Relaxed structures: GeSi13

One point defect at a time was put into GeSi13: Si vacancy (site 13 of 13); Ge interstitial. The perfect cell has 28 atoms. Its lattice was held, and the atoms relaxed.

GeSi13 (Cm), relaxed in PBEsol (GPAW):
{"group": "Cm", "cell": {"a": 16.81, "b": 3.861, "c": 9.448, "beta": 111.99}, "sites": [["Ge", "2a", 0.0715, 0.5, 0.9643], ["Si", "2a", 0.0003, 0, 0.2522], ["Si", "2a", 0.0718, 0.5, 0.2188], ["Si", "2a", 0.1426, 0, 0.6767], ["Si", "2a", 0.1452, 0, 0.9271], ["Si", "2a", 0.214, 0.5, 0.6421], ["Si", "2a", 0.2149, 0.5, 0.3933], ["Si", "2a", 0.2854, 0, 0.3559], ["Si", "2a", 0.2868, 0, 0.1072], ["Si", "2a", 0.3562, 0.5, 0.8213], ["Si", "2a", 0.3581, 0.5, 0.0722], ["Si", "2a", 0.4261, 0, 0.783], ["Si", "2a", 0.4277, 0, 0.535], ["Si", "2a", 0.4993, 0.5, 0.501]]}

A neutral Si vacancy (site 13 of 13) in GeSi13 (Cm), 28-atom cell, relaxed in PBEsol (GPAW):
27
Lattice="0 -7.7215 0 8.4052 -1.9304 0.0009 -3.5381 3.8607 8.7603" pbc="T T T"
Si 5.739 -5.783 0.559
Si 5.801 -1.936 0.594
Si 4.432 -7.752 0.939
Si 4.416 -3.827 0.907
Si 0.428 -5.783 1.915
Si 0.372 -1.936 1.858
Si 7.458 -5.808 2.221
Si 7.499 -1.912 2.233
Si 3.557 -3.854 3.111
Si 3.571 -0.004 3.195
Si 2.235 -5.787 3.449
Si 2.208 -1.931 3.401
Si -1.796 -3.907 4.449
Si 6.608 -1.89 4.439
Si 5.335 -3.86 4.688
Si 5.235 -0.005 4.929
Si 1.388 -1.926 5.639
Si 1.412 -5.814 5.66
Si 0.036 -0.002 5.937
Si 0.057 -3.874 5.969
Si 4.44 -3.855 6.86
Si 3.25 -5.849 7.187
Si 3.232 -1.862 7.166
Si -0.912 -3.934 8.125
Si -0.913 0.075 8.092
Ge -2.531 1.933 8.207
Ge -2.172 -1.923 8.45

A neutral Ge interstitial in GeSi13 (Cm), 28-atom cell, relaxed in PBEsol (GPAW):
29
Lattice="0 -7.7215 0 8.4052 -1.9304 0.0009 -3.5381 3.8607 8.7603" pbc="T T T"
Si 5.69 -5.782 0.58
Si 5.774 -1.945 0.616
Si 4.461 -7.741 0.931
Si 4.438 -3.842 0.939
Ge 1.757 -0.039 1.566
Si 0.36 -5.685 1.938
Si 0.334 -2.067 1.969
Si 7.332 -5.813 2.231
Si 7.505 -1.938 2.216
Si 3.559 -3.85 3.108
Si 3.674 0.017 3.22
Si 2.246 -5.765 3.457
Si 2.247 -1.937 3.467
Si 6.593 -5.766 4.434
Si -1.75 -0.021 4.406
Si 5.294 -3.841 4.69
Si 5.402 -0.01 4.798
Si 1.341 -5.802 5.62
Si 1.351 -1.901 5.631
Si 0.068 -3.844 5.814
Si 0.031 0.003 5.922
Si 4.371 -3.852 6.839
Si 4.348 0.001 6.878
Si 3.084 -5.777 7.189
Si 3.086 -1.934 7.196
Si -0.792 -3.875 7.993
Si -0.804 0.01 8.11
Ge -2.218 -1.89 8.401
Ge -2.244 1.88 8.424
